Relaxed structures: AgTlTe

Biaxial strain was applied to AgTlTe in the (001) plane. Positive strain is tensile. The atoms and the rest of the lattice relaxed, so that the only stress is the imposed one.

AgTlTe (Pnma), relaxed in HSE06:
{"group": "Pnma", "cell": {"a": 8.756, "b": 4.91, "c": 8.023}, "sites": [["Ag", "4c", 0.166, 0.75, 0.4152], ["Te", "4c", 0.1886, 0.25, 0.6001], ["Tl", "4c", 0.0056, 0.25, 0.1829]]}

AgTlTe (Pnma), relaxed in r2SCAN+rVV10:
{"group": "Pnma", "cell": {"a": 8.697, "b": 4.885, "c": 7.823}, "sites": [["Ag", "4c", 0.1654, 0.75, 0.4164], ["Te", "4c", 0.184, 0.25, 0.6016], ["Tl", "4c", 0.0146, 0.25, 0.1764]]}

AgTlTe (Pnma), -0.8% biaxial strain in the (001) plane, relaxed in HSE06:
{"group": "Pnma", "cell": {"a": 8.683, "b": 4.873, "c": 8.113}, "sites": [["Ag", "4c", 0.166, 0.75, 0.4139], ["Te", "4c", 0.1909, 0.25, 0.5996], ["Tl", "4c", 0.0044, 0.25, 0.1832]]}

AgTlTe (Pnma), -0.8% biaxial strain in the (001) plane, relaxed in PBEsol:
{"group": "Pnma", "cell": {"a": 8.508, "b": 4.793, "c": 7.867}, "sites": [["Ag", "4c", 0.1687, 0.75, 0.4084], ["Te", "4c", 0.1829, 0.25, 0.5957], ["Tl", "4c", 0.0176, 0.25, 0.1766]]}

AgTlTe (Pnma), -0.8% biaxial strain in the (001) plane, relaxed in r2SCAN:
{"group": "Pnma", "cell": {"a": 8.723, "b": 4.872, "c": 8.018}, "sites": [["Ag", "4c", 0.1667, 0.75, 0.4134], ["Te", "4c", 0.1874, 0.25, 0.5999], ["Tl", "4c", 0.0108, 0.25, 0.1807]]}

AgTlTe (Pnma), -0.8% biaxial strain in the (001) plane, relaxed in r2SCAN+rVV10:
{"group": "Pnma", "cell": {"a": 8.627, "b": 4.848, "c": 7.92}, "sites": [["Ag", "4c", 0.1663, 0.75, 0.4139], ["Te", "4c", 0.1861, 0.25, 0.6003], ["Tl", "4c", 0.0126, 0.25, 0.1773]]}

AgTlTe (Pnma), +0.8% biaxial strain in the (001) plane, relaxed in HSE06:
{"group": "Pnma", "cell": {"a": 8.823, "b": 4.951, "c": 7.936}, "sites": [["Ag", "4c", 0.1659, 0.75, 0.4165], ["Te", "4c", 0.1863, 0.25, 0.6004], ["Tl", "4c", 0.0068, 0.25, 0.1826]]}

AgTlTe (Pnma), +0.8% biaxial strain in the (001) plane, relaxed in PBEsol:
{"group": "Pnma", "cell": {"a": 8.645, "b": 4.871, "c": 7.668}, "sites": [["Ag", "4c", 0.1665, 0.75, 0.4134], ["Te", "4c", 0.1787, 0.25, 0.5985], ["Tl", "4c", 0.0222, 0.25, 0.1746]]}

AgTlTe (Pnma), +0.8% biaxial strain in the (001) plane, relaxed in r2SCAN:
{"group": "Pnma", "cell": {"a": 8.864, "b": 4.951, "c": 7.824}, "sites": [["Ag", "4c", 0.1658, 0.75, 0.4181], ["Te", "4c", 0.1826, 0.25, 0.6023], ["Tl", "4c", 0.0153, 0.25, 0.1793]]}

AgTlTe (Pnma), +0.8% biaxial strain in the (001) plane, relaxed in r2SCAN+rVV10:
{"group": "Pnma", "cell": {"a": 8.767, "b": 4.926, "c": 7.719}, "sites": [["Ag", "4c", 0.1646, 0.75, 0.4191], ["Te", "4c", 0.1816, 0.25, 0.603], ["Tl", "4c", 0.0169, 0.25, 0.1753]]}

AgTlTe (Pnma), +1.6% biaxial strain in the (001) plane, relaxed in HSE06:
{"group": "Pnma", "cell": {"a": 8.893, "b": 4.991, "c": 7.844}, "sites": [["Ag", "4c", 0.1659, 0.75, 0.418], ["Te", "4c", 0.1837, 0.25, 0.6011], ["Tl", "4c", 0.0081, 0.25, 0.1822]]}

AgTlTe (Pnma), +1.6% biaxial strain in the (001) plane, relaxed in PBEsol:
{"group": "Pnma", "cell": {"a": 8.714, "b": 4.909, "c": 7.57}, "sites": [["Ag", "4c", 0.1654, 0.75, 0.4161], ["Te", "4c", 0.1764, 0.25, 0.6001], ["Tl", "4c", 0.0247, 0.25, 0.1734]]}

AgTlTe (Pnma), +1.6% biaxial strain in the (001) plane, relaxed in r2SCAN:
{"group": "Pnma", "cell": {"a": 8.934, "b": 4.99, "c": 7.727}, "sites": [["Ag", "4c", 0.1652, 0.75, 0.4205], ["Te", "4c", 0.18, 0.25, 0.6037], ["Tl", "4c", 0.0181, 0.25, 0.1784]]}

AgTlTe (Pnma), +1.6% biaxial strain in the (001) plane, relaxed in r2SCAN+rVV10:
{"group": "Pnma", "cell": {"a": 8.836, "b": 4.965, "c": 7.619}, "sites": [["Ag", "4c", 0.1637, 0.75, 0.4216], ["Te", "4c", 0.1793, 0.25, 0.6044], ["Tl", "4c", 0.0195, 0.25, 0.1742]]}

AgTlTe (Pnma), +1.6% biaxial strain in the (001) plane, other dimensions held, relaxed in HSE06:
{"group": "Pnma", "cell": {"a": 8.893, "b": 4.991, "c": 8.023}, "sites": [["Ag", "4c", 0.1682, 0.75, 0.4164], ["Te", "4c", 0.1876, 0.25, 0.5992], ["Tl", "4c", 0.0051, 0.25, 0.1869]]}

AgTlTe (Pnma), +1.6% biaxial strain in the (001) plane, other dimensions held, relaxed in PBEsol:
{"group": "Pnma", "cell": {"a": 8.714, "b": 4.909, "c": 7.768}, "sites": [["Ag", "4c", 0.1666, 0.75, 0.4128], ["Te", "4c", 0.1795, 0.25, 0.598], ["Tl", "4c", 0.0225, 0.25, 0.1783]]}

AgTlTe (Pnma), +1.6% biaxial strain in the (001) plane, other dimensions held, relaxed in r2SCAN:
{"group": "Pnma", "cell": {"a": 8.934, "b": 4.99, "c": 7.921}, "sites": [["Ag", "4c", 0.1676, 0.75, 0.4178], ["Te", "4c", 0.1839, 0.25, 0.6012], ["Tl", "4c", 0.0141, 0.25, 0.1837]]}

AgTlTe (Pnma), +1.6% biaxial strain in the (001) plane, other dimensions held, relaxed in r2SCAN+rVV10:
{"group": "Pnma", "cell": {"a": 8.836, "b": 4.965, "c": 7.82}, "sites": [["Ag", "4c", 0.1656, 0.75, 0.4184], ["Te", "4c", 0.1826, 0.25, 0.602], ["Tl", "4c", 0.0162, 0.25, 0.1791]]}
